Relaxed structures: Cd8Se3Te5

One point defect at a time was put into Cd8Se3Te5: Cd vacancy (site 4 of 5); Te vacancy (site 1 of 3). The perfect cell has 32 atoms. Its lattice was held, and the atoms relaxed.

A neutral Cd vacancy (site 4 of 5) in Cd8Se3Te5 (Cm), 32-atom cell, spin-polarized, relaxed in r2SCAN:
31
Lattice="-9.0439 0 -0.002 -4.5219 9.0443 -0.001 -0.0028 0 -12.7916" pbc="T T T"
Cd -4.44 0.047 -12.704
Te -6.833 0.045 -11.162
Se -2.245 0.044 -11.179
Te -2.258 4.506 -11.166
Te -6.786 4.626 -11.173
Cd -2.323 2.181 -9.526
Cd -6.701 2.355 -9.481
Cd -11.11 6.808 -9.466
Cd -6.984 6.974 -9.521
Se -4.513 2.195 -7.965
Te -4.533 6.764 -8.012
Te -9.041 2.34 -7.858
Se -9.027 6.75 -7.9
Cd -9.138 8.966 -6.49
Cd -4.525 4.391 -6.386
Cd -13.47 9.018 -6.297
Te -6.986 4.419 -4.956
Te -11.11 4.527 -4.96
Se -11.273 9.012 -4.791
Te -6.818 9.014 -4.782
Cd -6.874 2.176 -3.263
Cd -11.369 6.8 -3.272
Cd -2.159 2.332 -3.21
Cd -6.729 6.645 -3.219
Se -4.524 6.842 -1.668
Se -9.038 2.158 -1.622
Te -4.528 2.312 -1.625
Te -9.06 6.765 -1.574
Cd -9.037 4.34 -0.08
Cd -4.513 4.695 -0.076
Cd -4.628 9.014 -0.058

A neutral Cd vacancy (site 4 of 5) in Cd8Se3Te5 (Cm), 32-atom cell, spin-polarized, relaxed in PBEsol:
31
Lattice="-8.9532 0 -0.0021 -4.4766 8.9577 -0.0011 -0.003 0 -12.6707" pbc="T T T"
Cd -4.394 0.054 -12.579
Se -2.219 0.036 -11.06
Te -2.237 4.446 -11.051
Te -6.718 4.554 -11.055
Te -6.76 0.035 -11.045
Cd -2.247 2.148 -9.392
Cd -10.994 6.729 -9.371
Cd -6.915 6.887 -9.429
Cd -6.697 2.305 -9.343
Se -4.472 2.174 -7.89
Te -4.488 6.695 -7.93
Se -8.934 6.644 -7.794
Te -8.964 2.469 -7.686
Cd -9.045 8.881 -6.435
Cd -8.857 0.037 -6.31
Cd -4.481 4.345 -6.312
Te -6.961 4.383 -4.943
Te -10.956 4.484 -4.948
Se -11.172 8.924 -4.766
Te -6.737 8.924 -4.756
Cd -6.808 2.162 -3.256
Cd -11.256 6.73 -3.259
Cd -2.128 2.314 -3.203
Cd -6.664 6.58 -3.203
Se -4.48 6.762 -1.66
Se -8.945 2.133 -1.61
Te -4.479 2.284 -1.631
Te -8.97 6.704 -1.568
Cd -8.947 4.304 -0.08
Cd -4.47 4.635 -0.074
Cd -4.575 8.917 -0.052

A neutral Te vacancy (site 1 of 3) in Cd8Se3Te5 (Cm), 32-atom cell, relaxed in r2SCAN:
31
Lattice="-9.0439 0 -0.002 -4.5219 9.0443 -0.001 -0.0028 0 -12.7916" pbc="T T T"
Cd -4.981 0 -12.049
Se -2.375 0 -11.112
Te -6.777 4.346 -11.113
Te -11.299 4.698 -11.114
Cd -6.445 1.651 -9.877
Cd -10.967 7.393 -9.878
Cd -2.241 2.252 -9.563
Cd -6.763 6.792 -9.564
Te -8.817 2.199 -8.162
Te -4.295 6.846 -8.161
Se -4.463 2.154 -8.044
Se -8.985 6.89 -8.045
Cd -4.472 4.437 -6.589
Cd -8.994 4.607 -6.59
Cd -8.937 0 -6.367
Cd -4.541 0 -6.425
Se -6.739 0 -4.809
Te -2.233 0 -4.764
Te -6.752 4.485 -4.817
Te -11.274 4.56 -4.818
Cd -6.805 2.127 -3.177
Cd -11.327 6.917 -3.178
Cd -2.288 2.292 -3.087
Cd -6.81 6.752 -3.088
Se -9.068 2.203 -1.603
Se -4.546 6.842 -1.602
Te -4.595 2.134 -1.372
Te -9.116 6.91 -1.373
Cd -0.751 0 -0.362
Cd -9.06 4.397 -0.013
Cd -4.538 4.647 -0.012

A neutral Te vacancy (site 1 of 3) in Cd8Se3Te5 (Cm), 32-atom cell, relaxed in PBEsol:
31
Lattice="-8.9532 0 -0.0021 -4.4766 8.9577 -0.0011 -0.003 0 -12.6707" pbc="T T T"
Cd -4.925 0 -11.942
Se -2.354 0 -11.003
Te -6.715 4.287 -10.996
Te -11.191 4.671 -10.997
Cd -6.375 1.61 -9.792
Cd -10.851 7.348 -9.793
Cd -2.216 2.237 -9.471
Cd -6.692 6.72 -9.472
Te -8.717 2.178 -8.094
Te -4.24 6.78 -8.093
Se -4.421 2.137 -7.969
Se -8.897 6.82 -7.97
Cd -4.427 4.401 -6.527
Cd -8.904 4.557 -6.528
Cd -4.494 0 -6.367
Cd -8.852 0 -6.315
Se -6.674 0 -4.767
Te -6.684 4.448 -4.771
Te -11.161 4.51 -4.772
Te -2.211 0 -4.721
Cd -11.214 6.847 -3.151
Cd -6.737 2.111 -3.15
Cd -2.27 2.264 -3.052
Cd -6.746 6.694 -3.054
Se -8.977 2.192 -1.59
Se -4.5 6.765 -1.589
Te -9.03 6.85 -1.351
Te -4.553 2.108 -1.35
Cd -0.741 0 -0.363
Cd -8.975 4.357 -0.004
Cd -4.499 4.6 -0.003
